Relaxed structures: InAlAsSb

In InAlAsSb, every Al atom was replaced by B or Ga. Each began in the structure of InAlAsSb, and the atoms and the lattice relaxed within its symmetry.

InAlAsSb (Pmmn), relaxed in PBEsol (GPAW):
{"group": "Pmmn", "origin": 2, "cell": {"a": 5.031, "b": 5.624, "c": 6.285}, "sites": [["Al", "2a", 0.25, 0.25, 0.1451], ["As", "2b", 0.25, 0.75, 0.6422], ["In", "2a", 0.25, 0.25, 0.6161], ["Sb", "2b", 0.25, 0.75, 0.1035]]}

InAlAsSb (Pmmn), relaxed in N12 (VASP):
{"group": "Pmmn", "origin": 2, "cell": {"a": 5.0, "b": 5.564, "c": 6.214}, "sites": [["Al", "2a", 0.25, 0.25, 0.1453], ["As", "2b", 0.25, 0.75, 0.6436], ["In", "2a", 0.25, 0.25, 0.6185], ["Sb", "2b", 0.25, 0.75, 0.1001]]}

InGaAsSb (Pmmn), relaxed in PBEsol (GPAW):
{"group": "Pmmn", "origin": 2, "cell": {"a": 5.314, "b": 5.627, "c": 6.001}, "sites": [["As", "2b", 0.25, 0.75, 0.6345], ["Ga", "2a", 0.25, 0.25, 0.0692], ["In", "2a", 0.25, 0.25, 0.562], ["Sb", "2b", 0.25, 0.75, 0.1091]]}

InGaAsSb (Pmmn), relaxed in N12 (VASP):
{"group": "Pmmn", "origin": 2, "cell": {"a": 5.332, "b": 5.462, "c": 5.99}, "sites": [["As", "2b", 0.25, 0.75, 0.6575], ["Ga", "2a", 0.25, 0.25, 0.0156], ["In", "2a", 0.25, 0.25, 0.5136], ["Sb", "2b", 0.25, 0.75, 0.1392]]}

InGaAsSb (Pmmn), held on the lattice of InAlAsSb, relaxed in PBEsol (GPAW):
{"group": "Pmmn", "origin": 2, "cell": {"a": 5.031, "b": 5.624, "c": 6.284}, "sites": [["As", "2b", 0.25, 0.75, 0.6421], ["Ga", "2a", 0.25, 0.25, 0.1295], ["In", "2a", 0.25, 0.25, 0.6042], ["Sb", "2b", 0.25, 0.75, 0.1083]]}

InGaAsSb (Pmmn), held on the lattice of InAlAsSb, relaxed in N12 (VASP):
{"group": "Pmmn", "origin": 2, "cell": {"a": 5.0, "b": 5.564, "c": 6.214}, "sites": [["As", "2b", 0.25, 0.75, 0.6632], ["Ga", "2a", 0.25, 0.25, 0.0772], ["In", "2a", 0.25, 0.25, 0.5604], ["Sb", "2b", 0.25, 0.75, 0.1381]]}
